Orthorhombic MgTaPt2 from first principles

The starting structure is a calculated one from the Alexandria database (agm003182796).

The geometry is from r2SCAN (our DFT code, 500 eV cutoff) under symmetry constraints. Values from PBEsol (our DFT code) follow a separate relaxation.

Computing times, on virtual CPUs of a shared AMD EPYC server
Method | k-points | One run
r2SCAN (our DFT code) | 14×8×8 | 77 s on 1 CPU
PBEsol (our DFT code) | 14×8×8 | 48 s on 1 CPU
MS2 (GPAW) | 14×8×8 | not given
r2SCAN-L (VASP) | 14×8×8 | not given
HSE06 (our DFT code) | 11×7×7 | 78 s on 4 CPUs
HISS+SOC (our DFT code) | 11×7×7 | 3.1 min on 12 CPUs
One run is the wall time to compute the 4-atom cell from scratch, at fixed geometry with those k-points, plus any analysis of its bands, orbitals and charges, which differs between methods.

The plasma energy is the unscreened one, from the bands' slopes on the Fermi surface, which was sampled on a fine grid of its own, and not on the k-mesh. It is not the plasmon's energy, which is shifted by transitions between bands. Among metals that have been measured, Drude fits to optical data mostly come within 10% of such values for simple and noble metals. They are up to about 40% lower for transition metals and their compounds, and lower still for strongly correlated ones. The mean over directions is a root mean square. Spin-orbit coupling can matter with Pt and Ta: in tests on metals with 5d elements, it lowered the plasma energy by 5% typically and 17% at most. The resistivity is only the part that phonons cause in a perfect, ordered crystal, by the Boltzmann equation with harmonic phonons and no thermal expansion. In tests, half of 74 compounds measured 1.1 to 2 times r2SCAN's value, or 1.2 to 2.1 times PBEsol's, in part from their defects. A quarter measured more, carbides often several times as much, and a few about a third less than was computed. Spin-orbit coupling is left out, and can matter with Pt or Ta: in tests with Ta, W, Re, Ir and Pt, leaving it out put the resistivity 4 to 36% low. The mean over directions is the inverse of the mean conductivity, and is near a polycrystal's value.

The crystal is orthorhombic (Pmm2). Its primitive cell in fractional coordinates:
a, b, c = 2.806, 4.724, 4.858 Å; α, β, γ = 90°, 90°, 90°
Mg 0 0 0.9996
Ta 0 0.5 0.4144
Pt 0.5 0 0.5169
Pt 0.5 0.5 0.9202

Property | r2SCAN | PBEsol
Formation energy (eV/atom) | −0.761 | −0.700
Volume per atom (Å³) | 16.10 | 15.88
Resistivity from phonons at 300 K (mean over directions), in μΩ cm | 25.6 | 21.7
Drude plasma energy (mean over directions), in eV | 5.46 | 5.39

It has no band gap in r2SCAN, and the states at the Fermi level are mainly Ta d and Pt d. It has none in HSE06 or HISS+SOC either. Local-orbital optB88-vdW in the program CP2K has no result, as it failed a test of convergence.

At 0 K, r2SCAN finds no imaginary vibration in a supercell of 180 atoms.